Computed properties of Rb2HfBrI5 (I4mm)

This crystal was derived from Cs2HfBrI5 (I4mm) by replacing Cs by Rb.

The geometry is from r2SCAN (our DFT code, 500 eV cutoff) under symmetry constraints. Single-point runs followed with the hybrid HSE06 (our DFT code). Values from PBEsol (our DFT code) follow a separate relaxation.

Computing times, on virtual CPUs of a shared AMD EPYC server
Method | k-points | One run
r2SCAN (our DFT code) | 4×4×4 | 74 s on 1 CPU
PBEsol (our DFT code) | 4×4×4 | 39 s on 1 CPU
r2SCAN+SOC (our DFT code) | 4×4×4 | 74 s on 4 CPUs
TASK (GPAW) | 4×4×4 | not given
HSE06 (our DFT code) | 2×2×2 | 66 s on 1 CPU
DD-r2SCANH+SOC (our DFT code) | 2×2×2 | 2.7 min on 4 CPUs
One run is the wall time to compute the 9-atom cell from scratch, at fixed geometry with those k-points, plus any analysis of its bands, orbitals and charges, which differs between methods. One run of DD-r2SCANH+SOC (our DFT code) leaves out the run for its permittivity.

A machine-learned potential finds that this structure, once disturbed, distorts and gains at least 7 meV per atom. Spin-orbit coupling is left out of the properties listed below, though the crystal holds I. The formation energy's elemental references include the Br2 molecule and the I2 molecule.

Property | r2SCAN | HSE06 | PBEsol
Band gap (eV) | 2.43 | 3.02 | 1.94
Formation energy (eV/atom) | −1.627 | n/a | −1.464
Volume per atom (Å³) | 42.72 | n/a | 40.26
Harmonic-mean electron mass (m_e) | n/a | n/a | 0.895
Mean electronic permittivity | 3.68 | n/a | 4.32

In r2SCAN the gap is nearly direct; the valence edge is mainly I p; the conduction edge is mainly Hf d. The hybrid DD-r2SCANH+SOC in our DFT code disagrees on the band gap, giving 3.84 eV.

At 0 K, r2SCAN finds a vibration that is very soft or unstable.

The crystal is tetragonal (I4mm). Its primitive cell in extended XYZ format, in Å:
9
Lattice="-4.1312 4.1312 5.6313 4.1312 -4.1312 5.6313 4.1312 4.1312 -5.6313" pbc="T T T"
Br 0 0 11.076
I 0 0 5.649
I -2.02 2.02 8.446
I 2.02 2.02 8.446
I 2.02 -2.02 8.446
I 2.111 2.111 2.815
Rb 4.131 0 5.626
Rb 0 4.131 5.626
Hf 0 0 8.493

Hf has 1 Br at 2.58 and 5 I at 2.84 to 2.86 Å.